Trigonal LiScF4 from first principles

This crystal was modelled from CuGaF4 (R-3m; itself made from CdF2 by substitution) by replacing Ga by Sc, then replacing Cu by Li.

Structure relaxed by PBE in the program VASP. Also run on that structure: rSCAN (GPAW). Relaxed separately: the machine-learned potential SevenNet-l3i5.

Computing times, on virtual CPUs of a shared server
Method | k-points | One run
PBE (VASP) | 8×8×8 | not given
rSCAN (GPAW) | 8×8×8 | 7.6 min on 2 CPUs
SevenNet-l3i5 | n/a | under 1 s on 1 CPU
One run is the wall time to compute the 6-atom cell from scratch, at fixed geometry with those k-points, plus any analysis of its bands, orbitals and charges, which differs between methods.

A machine-learned potential finds that this structure, once disturbed, distorts and gains at least 62 meV per atom.

The crystal is trigonal (R-3m). Its primitive cell in extended XYZ format, in Å:
6
Lattice="-1.8613 3.224 0 1.8613 3.224 0 -1.8613 -1.0747 -5.7447" pbc="T T T"
F -1.861 1.075 -4.872
F 0 2.149 -3.393
F -1.861 3.224 -2.351
F 0 4.299 -0.872
Li 0 0 0
Sc -1.861 1.075 -2.872

Li has 8 F at 2.32 to 2.35 Å; Sc has 8 F at 2.00 to 2.21 Å.

Property | Method and value
Band gap (eV) | PBE gives 5.89, rSCAN gives 6.47
Formation energy (eV/atom) | PBE gives −3.492, SevenNet-l3i5 gives −3.553
Volume per atom (Å³) | PBE gives 11.49, SevenNet-l3i5 gives 11.45
Bulk modulus (GPa) | SevenNet-l3i5 gives 62
Shear modulus (GPa) | SevenNet-l3i5 gives 29
Highest TO phonon at Γ (cm⁻¹) | SevenNet-l3i5 gives 492

In PBE the gap is direct; the valence edge is mainly F p; the conduction edge is mainly Sc d.

At 0 K, local-orbital PBE in the program SIESTA finds no imaginary vibration at the zone centre, though SevenNet-l3i5 finds it unstable, with imaginary vibration at the zone centre (down to 140i cm⁻¹).